Relaxed structures: In2Si2O7

In In2Si2O7, a fraction x of the In atoms was replaced by Sc. Every composition used one cell of 11 atoms with 2 of these sites, and the atoms and the lattice relaxed.

ScInSi2O7 (C2), relaxed in r2SCAN+rVV10 (VASP):
{"group": "C2", "cell": {"a": 6.586, "b": 8.549, "c": 4.693, "beta": 102.67}, "sites": [["In", "2a", 0, 0.3053, 0], ["O", "2b", 0, 0.0088, 0.5], ["O", "4c", 0.1081, 0.5012, 0.2808], ["O", "4c", 0.2297, 0.8415, 0.2189], ["O", "4c", 0.242, 0.1554, 0.2144], ["Sc", "2a", 0, 0.6894, 0], ["Si", "4c", 0.2223, 0, 0.4101]]}
